Relaxed structures: Au5Ag

Films of Au5Ag with (10-10) faces were cut to different thicknesses. Each has the bulk's composition, and bare surfaces. Indices refer to the conventional cell of the ordered crystal (P-62m). On the hexagonal axes of the simpler crystal in which Ag and Au aren't told apart, (10-10) is of the type {11-20}. The in-plane lattice was held at the bulk's, and all atoms relaxed.

Au5Ag (P-62m), relaxed in r2SCAN:
{"group": "P-62m", "cell": {"a": 5.005, "c": 4.845}, "sites": [["Ag", "1a", 0, 0, 0], ["Au", "2c", "1/3", "2/3", 0], ["Au", "3g", 0, 0.6665, 0.5]]}

The (10-10) surface of Au5Ag (P-62m), 4.3 Å film, relaxed in r2SCAN:
6
Lattice="5.0045 0 0 0 4.8453 0 0 0 15.8709" pbc="T T F"
Au 0.145 0 6.531
Au 1.523 2.423 6.538
Ag 2.613 0 7.935
Au 4.059 2.423 7.935
Au 0.145 0 9.34
Au 1.523 2.423 9.333

The (10-10) surface of Au5Ag (P-62m), 4.3 Å film, relaxed in PBEsol:
6
Lattice="4.9544 0 0 0 4.7873 0 0 0 15.8709" pbc="T T F"
Au 0.126 0 6.55
Au 1.525 2.394 6.553
Ag 2.576 0 7.935
Au 4.03 2.394 7.935
Au 0.126 0 9.321
Au 1.525 2.394 9.318

The (10-10) surface of Au5Ag (P-62m), 8.6 Å film, relaxed in r2SCAN:
12
Lattice="5.0045 0 0 0 4.8453 0 0 0 20.1748" pbc="T T F"
Au 0.104 0 6.603
Au 1.534 2.423 6.622
Ag 2.574 0 7.833
Au 4.06 2.423 7.758
Au 0.027 0 9.424
Au 1.71 2.423 9.444
Au 4.212 2.423 10.731
Au 2.529 0 10.751
Ag 0.072 0 12.342
Au 1.558 2.423 12.417
Au 2.606 0 13.572
Au 4.036 2.423 13.553

The (10-10) surface of Au5Ag (P-62m), 8.6 Å film, relaxed in PBEsol:
12
Lattice="4.9544 0 0 0 4.7873 0 0 0 20.1748" pbc="T T F"
Au 0.104 0 6.636
Au 1.537 2.394 6.65
Au 4.038 2.394 7.818
Ag 2.547 0 7.863
Au 0.018 0 9.421
Au 1.665 2.394 9.438
Au 4.142 2.394 10.736
Au 2.495 0 10.754
Ag 0.07 0 12.312
Au 1.561 2.394 12.357
Au 2.581 0 13.539
Au 4.014 2.394 13.525

The (10-10) surface of Au5Ag (P-62m), 12.9 Å film, relaxed in r2SCAN:
18
Lattice="5.0045 0 0 0 4.8453 0 0 0 24.4788" pbc="T T F"
Au 0.091 0 6.575
Au 1.52 2.423 6.591
Au 4.052 2.423 7.743
Ag 2.559 0 7.825
Au 0.007 0 9.383
Au 1.699 2.423 9.399
Au 2.518 0 10.791
Au 4.209 2.423 10.782
Ag 0.01 0 12.239
Au 1.711 2.423 12.239
Au 2.518 0 13.687
Au 4.209 2.423 13.697
Au 0.007 0 15.096
Au 1.699 2.423 15.08
Ag 2.559 0 16.654
Au 4.052 2.423 16.736
Au 0.091 0 17.904
Au 1.52 2.423 17.888

The (10-10) surface of Au5Ag (P-62m), 12.9 Å film, relaxed in PBEsol:
18
Lattice="4.9544 0 0 0 4.7873 0 0 0 24.4788" pbc="T T F"
Au 0.096 0 6.628
Au 1.533 2.394 6.639
Au 4.039 2.394 7.823
Ag 2.537 0 7.873
Au 0.003 0 9.406
Au 1.663 2.394 9.418
Au 2.484 0 10.807
Au 4.147 2.394 10.799
Ag 0.001 0 12.239
Au 1.676 2.394 12.239
Au 2.484 0 13.672
Au 4.147 2.394 13.68
Au 0.003 0 15.073
Au 1.663 2.394 15.061
Ag 2.537 0 16.605
Au 4.039 2.394 16.656
Au 1.533 2.394 17.84
Au 0.096 0 17.851

The (10-10) surface of Au5Ag (P-62m), 17.2 Å film, relaxed in r2SCAN:
24
Lattice="5.0045 0 0 0 4.8453 0 0 0 28.7828" pbc="T T F"
Au 0.086 0 6.54
Au 1.521 2.423 6.57
Au 4.053 2.423 7.733
Ag 2.555 0 7.795
Au 0.006 0 9.359
Au 1.681 2.423 9.38
Au 2.514 0 10.753
Au 4.195 2.423 10.759
Ag 0.014 0 12.221
Au 1.69 2.423 12.239
Au 2.521 0 13.657
Au 4.187 2.423 13.659
Au 0.019 0 15.126
Au 1.685 2.423 15.124
Au 4.193 2.423 16.544
Ag 2.516 0 16.562
Au 0.011 0 18.03
Au 1.693 2.423 18.023
Au 2.508 0 19.423
Au 4.184 2.423 19.403
Ag 0.052 0 20.988
Au 1.55 2.423 21.049
Au 2.588 0 22.243
Au 4.023 2.423 22.212

The (10-10) surface of Au5Ag (P-62m), 17.2 Å film, relaxed in PBEsol:
24
Lattice="4.9544 0 0 0 4.7873 0 0 0 28.7828" pbc="T T F"
Au 0.09 0 6.618
Au 1.531 2.394 6.638
Au 4.038 2.394 7.828
Ag 2.533 0 7.868
Au 0.006 0 9.405
Au 1.655 2.394 9.421
Au 2.485 0 10.795
Au 4.14 2.394 10.794
Ag 0.008 0 12.243
Au 1.662 2.394 12.255
Au 2.489 0 13.665
Au 4.135 2.394 13.667
Au 0.012 0 15.118
Au 1.658 2.394 15.116
Ag 2.485 0 16.54
Au 4.139 2.394 16.528
Au 0.007 0 17.988
Au 1.662 2.394 17.989
Au 2.483 0 19.378
Au 4.132 2.394 19.362
Ag 0.056 0 20.915
Au 1.561 2.394 20.955
Au 4.008 2.394 22.145
Au 2.568 0 22.164
